Computed properties of Ba5Se3STe (Imm2)

This crystal was derived from Ba5Se4Te (Immm) by replacing 25% of the Se by S in an ordered pattern.

Method
HSE06: hybrid DFT (VASP), gave the structure
r2SCAN: meta-GGA DFT (VASP), relaxed for itself
MACE-MPA-0: machine-learned potential, relaxed for itself
PBEsol: plane-wave DFT (GPAW), relaxed for itself

Computing times, on virtual CPUs of a shared Intel Xeon server
Method | k-points | One run
HSE06 (VASP) | 3×3×3 | not given
PBEsol (GPAW) | 5×5×5 | 8 min on 8 CPUs
r2SCAN (VASP) | 5×5×5 | not given
MACE-MPA-0 | n/a | under 1 s on 1 CPU
One run is the wall time to compute the 10-atom cell from scratch, at fixed geometry with those k-points, plus any analysis of its bands, orbitals and charges, which differs between methods. Semilocal runs correct the energies, forces and stresses of HSE06 (VASP) for a coarse k-mesh, and a single run's time leaves them out.

Spin-orbit coupling is left out of the properties listed below, though the crystal holds Te. The formation energy's elemental references include the S8 molecule. The HSE06 k-mesh is coarse, which can put its gap about 0.1 eV off.

Structure
data_Ba5Se3STe
_symmetry_space_group_name_H-M 'Imm2'
_symmetry_Int_Tables_number 44
_cell_length_a 4.703
_cell_length_b 6.696
_cell_length_c 23.585
_cell_angle_alpha 90
_cell_angle_beta 90
_cell_angle_gamma 90
loop_
_atom_site_label
_atom_site_fract_x
_atom_site_fract_y
_atom_site_fract_z
S1 0 0.5 0.3985
Se1 0.5 0 0.0995
Se2 0 0.5 0.2043
Se3 0.5 0 0.2977
Te1 0.5 0 0.4999
Ba1 0 0 0.9962
Ba2 0 0 0.8048
Ba3 0 0 0.1981
Ba4 0 0 0.6074
Ba5 0 0 0.3935

Stability
At 0 K, MACE-MPA-0 finds no imaginary vibration in a supercell of 40 atoms. Its HSE06 energy of mixing from Ba5Se4Te and Ba5S4Te in the Immm structure is +5 meV/atom.

Properties
Method | Band gap (eV) | Formation energy (eV/atom) | Volume per atom (Å³) | Bulk modulus (GPa)
HSE06 | 2.61 | −2.227 | 37.13 | n/a
r2SCAN | 2.19 | −2.320 | 37.42 | n/a
MACE-MPA-0 | n/a | −1.990 | 37.81 | 38
PBEsol | 1.60 | −1.985 | 36.02 | n/a

In HSE06 the gap is indirect; the valence edge is mainly Te p and Se p.